Y2CoGa2 (C2/m)

The starting structure is a calculated one from the Alexandria database (agm003390796).

Method
Structure relaxed by PBEsol in the program VASP. Also run on that structure: r2SCAN (VASP). Relaxed separately: the machine-learned potential PET-OMat-S.

Computing times, on virtual CPUs of a shared Intel Xeon server
Method | k-points | One run
PBEsol (VASP) | 9×9×4 | 2.5 min on 12 CPUs
r2SCAN (VASP) | 9×9×4 | 15 min on 12 CPUs
PET-OMat-S | n/a | under 1 s on 1 CPU
One run is the wall time to compute the 10-atom cell from scratch, at fixed geometry with those k-points, plus any analysis of its bands, orbitals and charges, which differs between methods.

The properties listed below are for a state with no moment on Co. The density of states is a broadened average over interpolated bands, and can be 20% or more from the value at the Fermi level itself.

Structure
The crystal is monoclinic (C2/m). Its primitive cell in JSON:
{"lattice_angstrom": [[5.297, -2.061, -0.0157], [5.297, 2.061, -0.0157], [-4.7868, 0.0, 9.0089]], "species": ["Co", "Co", "Ga", "Ga", "Ga", "Ga", "Y", "Y", "Y", "Y"], "fractional": [[0.2776, 0.2776, 0.6369], [0.7224, 0.7224, 0.3631], [0.3461, 0.3461, 0.4385], [0.6539, 0.6539, 0.5615], [0.4889, 0.4889, 0.1215], [0.5111, 0.5111, 0.8785], [0.0076, 0.0076, 0.333], [0.9924, 0.9924, 0.667], [0.1909, 0.1909, 0.1165], [0.8091, 0.8091, 0.8835]]}

Stability
At 0 K, PET-OMat-S finds no imaginary vibration in a supercell of 40 atoms.

Properties
Property | Method and value
Formation energy (eV/atom) | PBEsol gives −0.576, PET-OMat-S gives −0.546
Volume per atom (Å³) | PBEsol gives 19.64, PET-OMat-S gives 20.52
Bulk modulus (GPa) | PET-OMat-S gives 78
Density of states within 0.4 eV of E_F (states/eV per atom) | PBEsol gives 0.85, r2SCAN gives 0.73

It has no band gap in PBEsol, and the states at the Fermi level are mainly Co d and Y d.